Relaxed structures: MgO

A uniaxial stress strained MgO along [111]. Positive strain is tensile. The atoms and the rest of the lattice relaxed, so that the only stress is the imposed one.

MgO (Fm-3m), +0.75% uniaxial strain along [111], relaxed in r2SCAN (VASP):
{"group": "R-3m", "cell": {"a": 2.963, "c": 7.32}, "sites": [["Mg", "3a", 0, 0, 0], ["O", "3b", 0, 0, 0.5]]}

MgO (Fm-3m), +0.75% uniaxial strain along [111], relaxed in PBEsol (Quantum ESPRESSO):
{"group": "R-3m", "cell": {"a": 2.978, "c": 7.358}, "sites": [["Mg", "3a", 0, 0, 0], ["O", "3b", 0, 0, 0.5]]}

MgO (Fm-3m), +0.75% uniaxial strain along [111], relaxed in optPBE-vdW (VASP):
{"group": "R-3m", "cell": {"a": 2.998, "c": 7.407}, "sites": [["Mg", "3a", 0, 0, 0], ["O", "3b", 0, 0, 0.5]]}

MgO (Fm-3m), +0.75% uniaxial strain along [111], relaxed in WC (GPAW):
{"group": "R-3m", "cell": {"a": 2.981, "c": 7.365}, "sites": [["Mg", "3a", 0, 0, 0], ["O", "3b", 0, 0, 0.5]]}

MgO (Fm-3m), +0.75% uniaxial strain along [111], relaxed in rSCAN (GPAW):
{"group": "R-3m", "cell": {"a": 2.969, "c": 7.334}, "sites": [["Mg", "3a", 0, 0, 0], ["O", "3b", 0, 0, 0.5]]}

MgO (Fm-3m), +1.5% uniaxial strain along [111], relaxed in optPBE-vdW (VASP):
{"group": "R-3m", "cell": {"a": 2.996, "c": 7.463}, "sites": [["Mg", "3a", 0, 0, 0], ["O", "3b", 0, 0, 0.5]]}

MgO (Fm-3m), +1.5% uniaxial strain along [111], relaxed in rSCAN (GPAW):
{"group": "R-3m", "cell": {"a": 2.966, "c": 7.389}, "sites": [["Mg", "3a", 0, 0, 0], ["O", "3b", 0, 0, 0.5]]}

MgO (Fm-3m), +2.25% uniaxial strain along [111], relaxed in r2SCAN (VASP):
{"group": "R-3m", "cell": {"a": 2.958, "c": 7.429}, "sites": [["Mg", "3a", 0, 0, 0], ["O", "3b", 0, 0, 0.5]]}

MgO (Fm-3m), +2.25% uniaxial strain along [111], relaxed in PBEsol (Quantum ESPRESSO):
{"group": "R-3m", "cell": {"a": 2.973, "c": 7.467}, "sites": [["Mg", "3a", 0, 0, 0], ["O", "3b", 0, 0, 0.5]]}

MgO (Fm-3m), +2.25% uniaxial strain along [111], relaxed in optPBE-vdW (VASP):
{"group": "R-3m", "cell": {"a": 2.993, "c": 7.518}, "sites": [["Mg", "3a", 0, 0, 0], ["O", "3b", 0, 0, 0.5]]}

MgO (Fm-3m), +2.25% uniaxial strain along [111], relaxed in WC (GPAW):
{"group": "R-3m", "cell": {"a": 2.975, "c": 7.474}, "sites": [["Mg", "3a", 0, 0, 0], ["O", "3b", 0, 0, 0.5]]}

MgO (Fm-3m), +2.25% uniaxial strain along [111], relaxed in rSCAN (GPAW):
{"group": "R-3m", "cell": {"a": 2.963, "c": 7.443}, "sites": [["Mg", "3a", 0, 0, 0], ["O", "3b", 0, 0, 0.5]]}

MgO (Fm-3m), +2.25% uniaxial strain along [111], other dimensions held, relaxed in r2SCAN (VASP):
{"group": "R-3m", "cell": {"a": 2.966, "c": 7.429}, "sites": [["Mg", "3a", 0, 0, 0], ["O", "3b", 0, 0, 0.5]]}

MgO (Fm-3m), +2.25% uniaxial strain along [111], other dimensions held, relaxed in PBEsol (Quantum ESPRESSO):
{"group": "R-3m", "cell": {"a": 2.981, "c": 7.467}, "sites": [["Mg", "3a", 0, 0, 0], ["O", "3b", 0, 0, 0.5]]}

MgO (Fm-3m), +2.25% uniaxial strain along [111], other dimensions held, relaxed in optPBE-vdW (VASP):
{"group": "R-3m", "cell": {"a": 3.002, "c": 7.518}, "sites": [["Mg", "3a", 0, 0, 0], ["O", "3b", 0, 0, 0.5]]}

MgO (Fm-3m), +2.25% uniaxial strain along [111], other dimensions held, relaxed in WC (GPAW):
{"group": "R-3m", "cell": {"a": 2.984, "c": 7.474}, "sites": [["Mg", "3a", 0, 0, 0], ["O", "3b", 0, 0, 0.5]]}

MgO (Fm-3m), +2.25% uniaxial strain along [111], other dimensions held, relaxed in rSCAN (GPAW):
{"group": "R-3m", "cell": {"a": 2.972, "c": 7.443}, "sites": [["Mg", "3a", 0, 0, 0], ["O", "3b", 0, 0, 0.5]]}
